Relaxed structures: Ag3CuNi2Sn2

In Ag3CuNi2Sn2, every Ni atom was replaced by Co, Pd or Au. Each began in the structure of Ag3CuNi2Sn2, and the atoms and the lattice relaxed within its symmetry.

Ag3CuPd2Sn2 (Amm2), held on the lattice of Ag3CuNi2Sn2, relaxed in PBEsol:
{"group": "Amm2", "cell": {"a": 4.429, "b": 5.82, "c": 9.659}, "sites": [["Ag", "2a", 0, 0, 0.8387], ["Ag", "4d", 0, 0.2364, 0.0885], ["Cu", "2b", 0.5, 0, 0.158], ["Pd", "4e", 0.5, 0.2441, 0.4123], ["Sn", "2a", 0, 0, 0.3387], ["Sn", "2b", 0.5, 0, 0.663]]}
